Relaxed structures: Mg3Nb6O11

Biaxial strain was applied to Mg3Nb6O11 in the (10-10) plane. Positive strain is tensile. The atoms and the rest of the lattice relaxed, so that the only stress is the imposed one.

Mg3Nb6O11 (P-3m1), -0.75% biaxial strain in the (10-10) plane, relaxed in HSE06 (VASP):
{"group": "C2/m", "cell": {"a": 10.491, "b": 5.977, "c": 7.385, "beta": 90.04}, "sites": [["Mg", "2a", 0, 0, 0], ["Mg", "4i", 0.1673, 0.5, 0.0765], ["Nb", "4i", 0.1535, 0, 0.347], ["Nb", "8j", 0.0774, 0.2317, 0.6528], ["O", "2d", 0, 0.5, 0.5], ["O", "4f", 0.25, 0.25, 0.5], ["O", "4i", 0.1558, 0, 0.8271], ["O", "4i", 0.1683, 0.5, 0.8111], ["O", "8j", 0.077, 0.235, 0.174]]}

Mg3Nb6O11 (P-3m1), -0.75% biaxial strain in the (10-10) plane, relaxed in PBEsol (VASP):
{"group": "C2/m", "cell": {"a": 10.482, "b": 5.97, "c": 7.403, "beta": 90.05}, "sites": [["Mg", "2a", 0, 0, 0], ["Mg", "4i", 0.1674, 0.5, 0.0772], ["Nb", "4i", 0.1543, 0, 0.3469], ["Nb", "8j", 0.0778, 0.2331, 0.6529], ["O", "2d", 0, 0.5, 0.5], ["O", "4f", 0.25, 0.25, 0.5], ["O", "4i", 0.1558, 0, 0.827], ["O", "4i", 0.1686, 0.5, 0.8128], ["O", "8j", 0.077, 0.2351, 0.1741]]}

Mg3Nb6O11 (P-3m1), -0.75% biaxial strain in the (10-10) plane, relaxed in r2SCAN (VASP):
{"group": "C2/m", "cell": {"a": 10.533, "b": 6.001, "c": 7.405, "beta": 90.04}, "sites": [["Mg", "2a", 0, 0, 0], ["Mg", "4i", 0.1673, 0.5, 0.0769], ["Nb", "4i", 0.1537, 0, 0.3464], ["Nb", "8j", 0.0775, 0.232, 0.6534], ["O", "2d", 0, 0.5, 0.5], ["O", "4f", 0.25, 0.25, 0.5], ["O", "4i", 0.156, 0, 0.8286], ["O", "4i", 0.1683, 0.5, 0.8128], ["O", "8j", 0.0771, 0.2352, 0.1725]]}

Mg3Nb6O11 (P-3m1), +0.75% biaxial strain in the (10-10) plane, relaxed in HSE06 (VASP):
{"group": "C2/m", "cell": {"a": 10.374, "b": 6.067, "c": 7.496, "beta": 90.05}, "sites": [["Mg", "2a", 0, 0, 0], ["Mg", "4i", 0.1661, 0.5, 0.9243], ["Nb", "4i", 0.1547, 0, 0.6519], ["Nb", "8j", 0.0768, 0.2307, 0.3479], ["O", "2d", 0, 0.5, 0.5], ["O", "4f", 0.25, 0.25, 0.5], ["O", "4i", 0.1556, 0, 0.1761], ["O", "4i", 0.1651, 0.5, 0.1892], ["O", "8j", 0.0787, 0.2324, 0.8248]]}

Mg3Nb6O11 (P-3m1), +0.75% biaxial strain in the (10-10) plane, relaxed in PBEsol (VASP):
{"group": "C2/m", "cell": {"a": 10.357, "b": 6.06, "c": 7.515, "beta": 90.05}, "sites": [["Mg", "2a", 0, 0, 0], ["Mg", "4i", 0.166, 0.5, 0.9237], ["Nb", "4i", 0.1558, 0, 0.6521], ["Nb", "8j", 0.0772, 0.2321, 0.3477], ["O", "2d", 0, 0.5, 0.5], ["O", "4f", 0.25, 0.25, 0.5], ["O", "4i", 0.1557, 0, 0.1763], ["O", "4i", 0.1648, 0.5, 0.1873], ["O", "8j", 0.0788, 0.2323, 0.8247]]}

Mg3Nb6O11 (P-3m1), +0.75% biaxial strain in the (10-10) plane, relaxed in r2SCAN (VASP):
{"group": "C2/m", "cell": {"a": 10.413, "b": 6.092, "c": 7.517, "beta": 90.04}, "sites": [["Mg", "2a", 0, 0, 0], ["Mg", "4i", 0.166, 0.5, 0.9241], ["Nb", "4i", 0.155, 0, 0.6526], ["Nb", "8j", 0.0769, 0.2311, 0.3472], ["O", "2d", 0, 0.5, 0.5], ["O", "4f", 0.25, 0.25, 0.5], ["O", "4i", 0.1559, 0, 0.1746], ["O", "4i", 0.165, 0.5, 0.1874], ["O", "8j", 0.0788, 0.2326, 0.8264]]}

Mg3Nb6O11 (P-3m1), +1.5% biaxial strain in the (10-10) plane, relaxed in HSE06 (VASP):
{"group": "C2/m", "cell": {"a": 10.319, "b": 6.112, "c": 7.552, "beta": 90.1}, "sites": [["Mg", "2a", 0, 0, 0], ["Mg", "4i", 0.1655, 0.5, 0.9245], ["Nb", "4i", 0.1553, 0, 0.6514], ["Nb", "8j", 0.0765, 0.2303, 0.3482], ["O", "2d", 0, 0.5, 0.5], ["O", "4f", 0.25, 0.25, 0.5], ["O", "4i", 0.1555, 0, 0.1777], ["O", "4i", 0.1635, 0.5, 0.1893], ["O", "8j", 0.0795, 0.2311, 0.8242]]}

Mg3Nb6O11 (P-3m1), +1.5% biaxial strain in the (10-10) plane, relaxed in PBEsol (VASP):
{"group": "C2/m", "cell": {"a": 10.297, "b": 6.106, "c": 7.571, "beta": 90.1}, "sites": [["Mg", "2a", 0, 0, 0], ["Mg", "4i", 0.1653, 0.5, 0.924], ["Nb", "4i", 0.1565, 0, 0.6516], ["Nb", "8j", 0.077, 0.2317, 0.348], ["O", "2d", 0, 0.5, 0.5], ["O", "4f", 0.25, 0.25, 0.5], ["O", "4i", 0.1557, 0, 0.1779], ["O", "4i", 0.163, 0.5, 0.1873], ["O", "8j", 0.0797, 0.231, 0.824]]}

Mg3Nb6O11 (P-3m1), +1.5% biaxial strain in the (10-10) plane, relaxed in r2SCAN (VASP):
{"group": "C2/m", "cell": {"a": 10.356, "b": 6.137, "c": 7.573, "beta": 90.09}, "sites": [["Mg", "2a", 0, 0, 0], ["Mg", "4i", 0.1654, 0.5, 0.9243], ["Nb", "4i", 0.1556, 0, 0.6521], ["Nb", "8j", 0.0766, 0.2306, 0.3475], ["O", "2d", 0, 0.5, 0.5], ["O", "4f", 0.25, 0.25, 0.5], ["O", "4i", 0.1558, 0, 0.1761], ["O", "4i", 0.1634, 0.5, 0.1875], ["O", "8j", 0.0796, 0.2314, 0.8258]]}

Mg3Nb6O11 (P-3m1), +1.5% biaxial strain in the (10-10) plane, other dimensions held, relaxed in HSE06 (VASP):
{"group": "C2/m", "cell": {"a": 10.431, "b": 6.112, "c": 7.552, "beta": 90.0}, "sites": [["Mg", "2a", 0, 0, 0], ["Mg", "4i", 0.1659, 0.5, 0.9238], ["Nb", "4i", 0.1545, 0, 0.6513], ["Nb", "8j", 0.0767, 0.2304, 0.3485], ["O", "2d", 0, 0.5, 0.5], ["O", "4f", 0.25, 0.25, 0.5], ["O", "4i", 0.1552, 0, 0.1775], ["O", "4i", 0.1651, 0.5, 0.19], ["O", "8j", 0.0784, 0.2316, 0.8234]]}

Mg3Nb6O11 (P-3m1), +1.5% biaxial strain in the (10-10) plane, other dimensions held, relaxed in PBEsol (VASP):
{"group": "C2/m", "cell": {"a": 10.419, "b": 6.106, "c": 7.571, "beta": 90.0}, "sites": [["Mg", "2a", 0, 0, 0], ["Mg", "4i", 0.1658, 0.5, 0.9233], ["Nb", "4i", 0.1556, 0, 0.6514], ["Nb", "8j", 0.0772, 0.2318, 0.3483], ["O", "2d", 0, 0.5, 0.5], ["O", "4f", 0.25, 0.25, 0.5], ["O", "4i", 0.1553, 0, 0.1777], ["O", "4i", 0.1648, 0.5, 0.1882], ["O", "8j", 0.0785, 0.2315, 0.8232]]}

Mg3Nb6O11 (P-3m1), +1.5% biaxial strain in the (10-10) plane, other dimensions held, relaxed in r2SCAN (VASP):
{"group": "C2/m", "cell": {"a": 10.472, "b": 6.137, "c": 7.573, "beta": 90.0}, "sites": [["Mg", "2a", 0, 0, 0], ["Mg", "4i", 0.1659, 0.5, 0.9237], ["Nb", "4i", 0.1548, 0, 0.6519], ["Nb", "8j", 0.0768, 0.2307, 0.3478], ["O", "2d", 0, 0.5, 0.5], ["O", "4f", 0.25, 0.25, 0.5], ["O", "4i", 0.1554, 0, 0.1759], ["O", "4i", 0.165, 0.5, 0.1883], ["O", "8j", 0.0785, 0.2318, 0.825]]}
